Hexagonal LaCo3CuC from first principles

The starting structure is a calculated one, made by putting other elements into a structure from the Materials Project or the Crystallography Open Database and relaxing it with the learned potential PET-OMat.

VASP relaxed the cell in r2SCAN, with PBE PAW potentials (C, Co, Cu, La), a 520 eV cutoff, Gaussian smearing of 0.1 eV. That geometry also served for MS-PBEl (VASP). A copy was also relaxed with PBEsol (VASP) and the machine-learned potential MACE-MPA-0.

Computing times, on virtual CPUs of a shared Intel Xeon server
Method | k-points | One run
r2SCAN (VASP) | 8×8×5 | not given
PBEsol (VASP) | 8×8×5 | not given
MS-PBEl (VASP) | 8×8×5 | not given
MACE-MPA-0 | n/a | under 1 s on 1 CPU
PBEsol+DMFT (w2dynamics) | 10×10×6 | 9.2 min on 8 CPUs
One run is the wall time to compute the 12-atom cell from scratch, at fixed geometry with those k-points, plus any analysis of its bands, orbitals and charges, which differs between methods. DMFT's k-points and times are for primitive cells, which can have fewer atoms, and one run covers its bands and all the iterations of its loop.

The properties listed below are for a state with no moment on Co. The formation energy's elemental references include diamond-cubic C. MS-PBEl is a meta-GGA “made simple”, meant for molecules on metals. The density of states is a broadened average over interpolated bands, and can be 20% or more from the value at the Fermi level itself.

The crystal is hexagonal (P6/mmm). Its primitive cell in fractional coordinates:
a, b, c = 5.101, 5.101, 6.684 Å; α, β, γ = 90°, 90°, 120°
C 0.3333 0.6667 0.5
C 0.6667 0.3333 0.5
Co 0.5 0 0.3078
Co 0.5 0 0.6922
Co 0.5 0.5 0.3078
Co 0.5 0.5 0.6922
Co 0 0.5 0.3078
Co 0 0.5 0.6922
Cu 0.3333 0.6667 0
Cu 0.6667 0.3333 0
La 0 0 0
La 0 0 0.5

Property | Method and value
Formation energy (eV/atom) | r2SCAN gives −0.066, PBEsol gives −0.207, MACE-MPA-0 gives −0.130
Volume per atom (Å³) | r2SCAN gives 12.55, PBEsol gives 12.28, MACE-MPA-0 gives 12.86
Bulk modulus (GPa) | MACE-MPA-0 gives 139
Density of states within 0.4 eV of E_F (states/eV per atom) | r2SCAN gives 0.74, PBEsol gives 0.92, MS-PBEl gives 0.66

It has no band gap in r2SCAN, and the states at the Fermi level are mainly Co d. r2SCAN in the program GPAW has no result, as it didn't converge within the allowed steps. Dynamical mean-field theory (PBEsol+DMFT in w2dynamics; U = 7.3 eV and J = 0.88 eV on Co d; no 4f states) describes the paramagnet at 600 K. Such results depend on U and J. The paramagnet is a Fermi liquid. It has a mass enhancement of 1.5 and no large unscreened d moment.

At 0 K, MACE-MPA-0 finds no imaginary vibration in a supercell of 48 atoms.